Relaxed structures: Ti3MoIr2

Films of Ti3MoIr2 with (100) faces were cut to different thicknesses. Each has the bulk's composition, and bare surfaces. Indices refer to the conventional cell of the ordered crystal (Cmmm). On the cubic axes of the simpler crystal in which Mo and Ir aren't told apart, (100) is of the type {110}. The in-plane lattice was held at the bulk's, and all atoms relaxed.

The (100) surface of Ti3MoIr2 (Cmmm), 4.4 Å film, relaxed in r2SCAN (VASP):
12
Lattice="3.1101 0 0 0 13.1627 0 0 0 15.1801" pbc="T T F"
Mo 1.555 0 6.361
Ti 0 2.176 6.442
Ti 0 10.987 6.442
Ti 0 6.581 6.592
Ir 1.555 4.441 6.712
Ir 1.555 8.722 6.712
Ir 1.555 2.141 8.468
Ir 1.555 11.022 8.468
Ti 0 0 8.588
Ti 0 4.406 8.738
Ti 0 8.757 8.738
Mo 1.555 6.581 8.819

The (100) surface of Ti3MoIr2 (Cmmm), 4.4 Å film, relaxed in PBEsol (VASP):
12
Lattice="3.0902 0 0 0 13.0506 0 0 0 15.1801" pbc="T T F"
Mo 1.545 0 6.383
Ti 0 2.161 6.442
Ti 0 10.89 6.442
Ti 0 6.525 6.604
Ir 1.545 4.396 6.72
Ir 1.545 8.655 6.72
Ir 1.545 2.13 8.46
Ir 1.545 10.921 8.46
Ti 0 0 8.576
Ti 0 4.364 8.738
Ti 0 8.686 8.738
Mo 1.545 6.525 8.797

The (100) surface of Ti3MoIr2 (Cmmm), 6.5 Å film, relaxed in r2SCAN (VASP):
18
Lattice="3.1101 0 0 0 13.1627 0 0 0 17.3601" pbc="T T F"
Mo 1.555 0 6.433
Ti 0 2.164 6.466
Ti 0 6.581 6.468
Ti 0 10.999 6.466
Ir 1.555 4.376 6.643
Ir 1.555 8.786 6.643
Ti 0 0 8.68
Ir 1.555 2.101 8.68
Ti 0 4.393 8.68
Mo 1.555 6.581 8.68
Ti 0 8.77 8.68
Ir 1.555 11.061 8.68
Ir 1.555 4.376 10.718
Ir 1.555 8.786 10.718
Mo 1.555 0 10.928
Ti 0 2.164 10.895
Ti 0 6.581 10.893
Ti 0 10.999 10.895

The (100) surface of Ti3MoIr2 (Cmmm), 6.5 Å film, relaxed in PBEsol (VASP):
18
Lattice="3.0902 0 0 0 13.0506 0 0 0 17.3601" pbc="T T F"
Mo 1.545 0 6.471
Ti 0 2.144 6.484
Ti 0 6.525 6.493
Ti 0 10.906 6.484
Ir 1.545 4.336 6.654
Ir 1.545 8.715 6.654
Ti 0 0 8.68
Ir 1.545 2.095 8.68
Ti 0 4.358 8.68
Mo 1.545 6.525 8.68
Ti 0 8.692 8.68
Ir 1.545 10.955 8.68
Ir 1.545 4.336 10.706
Ir 1.545 8.715 10.706
Mo 1.545 0 10.889
Ti 0 2.144 10.876
Ti 0 6.525 10.867
Ti 0 10.906 10.876

The (100) surface of Ti3MoIr2 (Cmmm), 8.7 Å film, relaxed in r2SCAN (VASP):
24
Lattice="3.1101 0 0 0 13.1627 0 0 0 19.5402" pbc="T T F"
Ti 0 6.581 6.407
Mo 1.555 0 6.459
Ti 0 2.171 6.461
Ti 0 10.992 6.461
Ir 1.555 4.405 6.62
Ir 1.555 8.757 6.62
Ti 0 4.418 8.632
Ti 0 8.744 8.632
Ti 0 0 8.676
Ir 1.555 2.171 8.662
Mo 1.555 6.581 8.685
Ir 1.555 10.992 8.662
Mo 1.555 0 10.855
Ti 0 2.163 10.908
Ir 1.555 4.411 10.878
Ti 0 6.581 10.864
Ir 1.555 8.752 10.878
Ti 0 11 10.908
Ir 1.555 2.176 12.92
Ir 1.555 10.987 12.92
Ti 0 0 13.134
Ti 0 4.411 13.079
Mo 1.555 6.581 13.081
Ti 0 8.752 13.079

The (100) surface of Ti3MoIr2 (Cmmm), 8.7 Å film, relaxed in PBEsol (VASP):
24
Lattice="3.0902 0 0 0 13.0506 0 0 0 19.5402" pbc="T T F"
Ti 0 6.525 6.439
Mo 1.545 0 6.501
Ti 0 2.155 6.483
Ti 0 10.896 6.483
Ir 1.545 4.368 6.643
Ir 1.545 8.682 6.643
Ti 0 4.38 8.648
Ti 0 8.671 8.648
Ti 0 0 8.68
Ir 1.545 2.157 8.668
Mo 1.545 6.525 8.697
Ir 1.545 10.893 8.668
Mo 1.545 0 10.843
Ti 0 2.145 10.892
Ir 1.545 4.368 10.872
Ti 0 6.525 10.86
Ir 1.545 8.683 10.872
Ti 0 10.905 10.892
Ir 1.545 2.157 12.897
Ir 1.545 10.894 12.897
Mo 1.545 6.525 13.039
Ti 0 0 13.101
Ti 0 4.37 13.057
Ti 0 8.68 13.057
